Relaxed structures: CoPt2Cu

Films of CoPt2Cu with (11-20) faces were cut to different thicknesses. Each has the bulk's composition, and bare surfaces. The in-plane lattice was held at the bulk's, and all atoms relaxed.

CoPt2Cu (R3m), spin-polarized, relaxed in r2SCAN:
{"group": "R3m", "cell": {"a": 2.68, "c": 26.287}, "sites": [["Co", "3a", 0, 0, 0.7469], ["Cu", "3a", 0, 0, 0.0041], ["Pt", "3a", 0, 0, 0.2553], ["Pt", "3a", 0, 0, 0.4938]]}

The (11-20) surface of CoPt2Cu (R3m), 4.0 Å film, spin-polarized, relaxed in r2SCAN:
12
Lattice="8.8988 0.0275 0 -0.8213 4.569 0 0 0 15.6737" pbc="T T F"
Pt 4.583 0.036 6.536
Pt 1.917 1.12 6.536
Cu 8.414 2.282 6.645
Co 6.1 3.492 6.732
Co 6.497 1.185 7.837
Pt 4.131 2.323 7.837
Pt 1.522 3.397 7.837
Cu 8.043 4.57 7.837
Co 6.1 3.492 8.942
Cu 8.414 2.282 9.029
Pt 4.583 0.036 9.138
Pt 1.917 1.12 9.138

The (11-20) surface of CoPt2Cu (R3m), 4.0 Å film, spin-polarized, relaxed in PBEsol:
12
Lattice="8.7247 0 0 -0.8194 4.5579 0 0 0 15.6737" pbc="T T F"
Pt 4.491 0.01 6.499
Pt 1.915 1.114 6.519
Cu 8.233 2.244 6.644
Co 5.951 3.478 6.752
Co 6.336 1.149 7.837
Pt 4.027 2.283 7.837
Pt 1.501 3.392 7.837
Cu 7.884 4.554 7.837
Co 5.951 3.478 8.921
Cu 8.233 2.244 9.03
Pt 4.491 0.01 9.175
Pt 1.915 1.114 9.155

The (11-20) surface of CoPt2Cu (R3m), 5.3 Å film, spin-polarized, relaxed in r2SCAN:
16
Lattice="8.8988 0.0275 0 -0.8213 4.569 0 0 0 17.0105" pbc="T T F"
Pt 1.913 1.173 6.493
Pt 3.814 4.541 6.488
Cu 8.413 2.309 6.744
Co 6.098 3.467 6.886
Pt 4.118 2.248 7.722
Cu 8.858 0.07 7.788
Co 6.472 1.14 7.801
Pt 1.523 3.464 7.765
Pt 1.934 1.18 9.245
Cu 8.447 2.355 9.223
Co 6.061 3.425 9.209
Pt 3.707 4.532 9.288
Co 6.508 1.183 10.125
Cu 8.003 4.594 10.266
Pt 4.224 2.256 10.522
Pt 1.503 3.458 10.518

The (11-20) surface of CoPt2Cu (R3m), 5.3 Å film, spin-polarized, relaxed in PBEsol:
16
Lattice="8.7247 0 0 -0.8194 4.5579 0 0 0 17.0105" pbc="T T F"
Pt 1.895 1.135 6.5
Pt 3.697 4.527 6.506
Cu 8.224 2.265 6.727
Co 5.967 3.471 6.893
Pt 4.037 2.236 7.719
Cu 8.684 0.042 7.807
Co 6.347 1.136 7.82
Pt 1.494 3.419 7.766
Pt 1.904 1.14 9.245
Cu 8.275 2.321 9.204
Co 5.937 3.415 9.191
Pt 3.627 4.515 9.291
Co 6.377 1.192 10.117
Cu 7.814 4.544 10.283
Pt 4.107 2.248 10.504
Pt 1.486 3.414 10.51

The (11-20) surface of CoPt2Cu (R3m), 6.7 Å film, spin-polarized, relaxed in r2SCAN:
20
Lattice="8.8988 0.0275 0 -0.8213 4.569 0 0 0 18.3474" pbc="T T F"
Pt 4.65 0.022 6.509
Pt 1.9 1.151 6.55
Cu 8.405 2.279 6.743
Co 6.129 3.468 6.853
Pt 4.134 2.296 7.711
Pt 1.525 3.443 7.739
Co 6.489 1.153 7.902
Cu 8.016 4.595 7.853
Pt 4.556 0.017 9.174
Pt 1.891 1.149 9.174
Cu 8.402 2.354 9.174
Co 6.089 3.414 9.174
Co 6.489 1.153 10.446
Cu 8.016 4.595 10.494
Pt 4.134 2.296 10.637
Pt 1.525 3.443 10.608
Co 6.129 3.468 11.494
Cu 8.405 2.279 11.605
Pt 4.65 0.022 11.838
Pt 1.9 1.151 11.797

The (11-20) surface of CoPt2Cu (R3m), 6.7 Å film, spin-polarized, relaxed in PBEsol:
20
Lattice="8.7247 0 0 -0.8194 4.5579 0 0 0 18.3474" pbc="T T F"
Pt 4.533 0.004 6.522
Pt 1.892 1.12 6.544
Cu 8.218 2.227 6.724
Co 5.992 3.471 6.867
Pt 4.048 2.274 7.725
Pt 1.485 3.403 7.748
Cu 8.668 0.004 7.855
Co 6.364 1.158 7.91
Pt 1.871 1.127 9.174
Cu 8.222 2.319 9.174
Co 5.954 3.418 9.174
Pt 3.645 4.557 9.174
Co 6.364 1.158 10.437
Cu 8.668 0.004 10.493
Pt 4.048 2.274 10.622
Pt 1.485 3.403 10.599
Co 5.992 3.471 11.48
Cu 8.218 2.227 11.624
Pt 4.533 0.004 11.825
Pt 1.892 1.12 11.803

The (11-20) surface of CoPt2Cu (R3m), 8.0 Å film, spin-polarized, relaxed in r2SCAN:
24
Lattice="8.8988 0.0275 0 -0.8213 4.569 0 0 0 19.6842" pbc="T T F"
Pt 1.913 1.15 6.503
Pt 3.828 4.578 6.497
Cu 8.415 2.281 6.756
Co 6.137 3.463 6.9
Pt 4.133 2.285 7.729
Pt 1.518 3.439 7.768
Cu 8.844 0.038 7.858
Co 6.497 1.17 7.905
Pt 1.891 1.151 9.149
Cu 8.384 2.343 9.222
Co 6.095 3.426 9.247
Pt 3.747 4.58 9.156
Co 6.506 1.141 10.437
Cu 8.795 0.058 10.463
Pt 4.157 2.296 10.528
Pt 1.48 3.435 10.536
Cu 8.434 2.322 11.826
Co 6.086 3.454 11.779
Pt 1.929 1.155 11.916
Pt 3.723 4.57 11.955
Co 6.547 1.179 12.784
Cu 8.004 4.566 12.928
Pt 4.239 2.293 13.187
Pt 1.502 3.435 13.182

The (11-20) surface of CoPt2Cu (R3m), 8.0 Å film, spin-polarized, relaxed in PBEsol:
24
Lattice="8.7247 0 0 -0.8194 4.5579 0 0 0 19.6842" pbc="T T F"
Pt 1.915 1.124 6.506
Pt 3.712 4.552 6.502
Cu 8.227 2.232 6.746
Co 5.996 3.477 6.906
Pt 4.054 2.266 7.734
Pt 1.485 3.405 7.774
Cu 8.679 0.012 7.863
Co 6.367 1.144 7.901
Pt 1.86 1.128 9.163
Cu 8.2 2.303 9.214
Co 5.957 3.426 9.227
Pt 3.656 4.557 9.176
Cu 8.61 0.024 10.47
Co 6.367 1.147 10.458
Pt 4.066 2.278 10.508
Pt 1.451 3.407 10.521
Cu 8.269 2.291 11.822
Co 5.958 3.423 11.783
Pt 1.895 1.126 11.911
Pt 3.644 4.545 11.95
Co 6.405 1.198 12.779
Cu 7.818 4.511 12.939
Pt 4.122 2.273 13.182
Pt 1.505 3.403 13.178
